BaRhCoP2 (I-4m2)

This crystal was built from CaRhCoP2 (I-4m2) by replacing Ca by Ba.

Method
The geometry is from r2SCAN (our DFT code, 500 eV cutoff) under symmetry constraints. Values from the hybrid HSE06 (our DFT code), PBEsol (our DFT code) and the machine-learned potential SevenNet-0 follow a separate relaxation.

Computing times, on virtual CPUs of a shared AMD EPYC server
Method | k-points | One run
r2SCAN (our DFT code) | 11×11×11 | 90 s on 1 CPU
r2SCAN (VASP) | 11×11×11 | not given
PBEsol (our DFT code) | 11×11×11 | 52 s on 1 CPU
r2SCAN (our DFT code, second run) | 11×11×11 | 68 s on 1 CPU
MS-PBEl (VASP) | 11×11×11 | not given
HSE06 (our DFT code) | 9×9×9 | 57 s on 6 CPUs
SevenNet-0 | n/a | under 1 s on 1 CPU
PBEsol+DMFT (w2dynamics) | 12×12×12 | not given
One run is the wall time to compute the 5-atom cell from scratch, at fixed geometry with those k-points, plus any analysis of its bands, orbitals and charges, which differs between methods. DMFT's k-points and times are for primitive cells, which can have fewer atoms, and one run covers its bands and all the iterations of its loop.

The cell's proportions changed by 34% as it relaxed. The properties listed below are for a state with no moment on Co. The formation energy's elemental references include orthorhombic P. HSE06 tends to make a metal's bands too wide and its moments too large, so a GGA is often nearer to measurement. The density of states is a broadened average over interpolated bands, and can be 20% or more from the value at the Fermi level itself.

Properties
Property | r2SCAN | HSE06 | PBEsol | SevenNet-0
Formation energy (eV/atom) | −0.946 | −0.868 | −0.949 | −0.916
Volume per atom (Å³) | 18.78 | 18.34 | 18.15 | 19.40
Bulk modulus (GPa) | n/a | 100 | 95 | 70
Density of states at E_F (states/eV per atom) | 0.81 | 0.39 | 0.79 | n/a
Shear modulus (GPa) | n/a | 65 | 54 | 24
Debye temperature from elasticity (K) | n/a | 395 | 359 | 246
Highest phonon at Γ (cm⁻¹) | 379 | 415 | 385 | 328

It has no band gap in r2SCAN. It has none in HSE06 either. Dynamical mean-field theory (PBEsol+DMFT in w2dynamics; U = 7.3 eV and J = 0.88 eV on Co d; U = 4.5 eV and J = 0.67 eV on Rh d; a static U of 2 eV on P p) describes the paramagnet at 600 K. Such results depend on U and J, and some true Mott insulators stay metals. The paramagnet is a Fermi liquid. It has a mass enhancement of 1.3 and no large unscreened d moment.

Stability
At 0 K, r2SCAN finds no imaginary vibration at the zone centre.

Structure
{"space_group": "I-4m2 (No. 119)", "abc_angstrom": [3.839, 3.839, 12.745], "angles": [90, 90, 90], "sites": [["P", "4e", 0, 0, 0.3466], ["Ba", "2a", 0, 0, 0], ["Co", "2c", 0, 0.5, 0.25], ["Rh", "2d", 0.5, 0, 0.25]]}